Tetragonal AlB4N5 from first principles

The starting structure is that of BN (F-43m), with 1/5 of the B replaced by Al in one ordered arrangement.

r2SCAN: meta-GGA DFT (VASP), gave the structure
HSE06: hybrid DFT (Quantum ESPRESSO), at the r2SCAN geometry

Computing times, on virtual CPUs of a shared Intel Xeon server
Method | k-points | One run
r2SCAN (VASP) | 7×7×7 | not given
TM (VASP) | 7×7×7 | not given
rSCAN (VASP) | 7×7×7 | not given
DSH (VASP) | 4×4×4 | not given
HSE06 (Quantum ESPRESSO) | 4×4×4 | 5.8 min on 12 CPUs
HSE06+BSE (VASP) | 10×10×10 | not given
One run is the wall time to compute the 10-atom cell from scratch, at fixed geometry with those k-points, plus any analysis of its bands, orbitals and charges, which differs between methods. One run of DSH (VASP) leaves out the run for its permittivity. The time of a method with +BSE in its name includes its semilocal bands and screening, but not the run whose gap it borrows.

For the thermal conductivity, force constants were fitted to randomly displaced supercells, with k-meshes of their own, for the phonons' Boltzmann equation with three-phonon, four-phonon and isotope scattering. The crystal is perfect, ordered and at its 0 K volume, and conduction and scattering by electrons are left out. With r2SCAN or PBEsol, half of about 90 measured crystals came within a fifth and nine in ten within a factor of 2, not counting the softest and most anharmonic, for which no value is given. Where no program gave Born charges under r2SCAN, PBEsol's were used, which in eleven tests changed a value by up to 4%. A random alloy can conduct several times less than an ordered one, and tens of times less if its masses differ widely. A learned potential lacks long-range dipole forces, and is typically 10 to 25% from DFT.

data_AlB4N5
_symmetry_space_group_name_H-M 'I-4'
_symmetry_Int_Tables_number 82
_cell_length_a 5.945
_cell_length_b 5.945
_cell_length_c 3.793
_cell_angle_alpha 90
_cell_angle_beta 90
_cell_angle_gamma 90
loop_
_atom_site_label
_atom_site_fract_x
_atom_site_fract_y
_atom_site_fract_z
B1 0.0982 0.3049 0.0057
N1 0.2811 0.3886 0.2832
N2 0.5 0 0.25
Al1 0 0 0.5

Property | r2SCAN | HSE06
Band gap (eV) | 4.51 | 5.38
Formation energy (eV/atom) | −1.241 | n/a
Volume per atom (Å³) | 6.70 | n/a
Mean lattice thermal conductivity at 300 K (W/(m K)) | 170 | n/a

In r2SCAN the gap is indirect; the valence edge is mainly N p; the conduction edge is mainly B p and N s. Excitons were added by the Bethe-Salpeter equation (HSE06+BSE, in VASP), on PBEsol bands moved rigidly to the gap of HSE06. The equation's k-mesh and limited bands can put its refractive index 5% off, or 10% near the absorption edge. HSE06's gap is often 1 to 3 eV too narrow in a wide-gap crystal, and about 1 eV in a thin film, which puts the excitons too low by as much, and an index up to 15% too high. In HSE06+BSE, the mean refractive index at 589 nm is 2.14.

At 0 K, r2SCAN finds no imaginary vibration at the zone centre.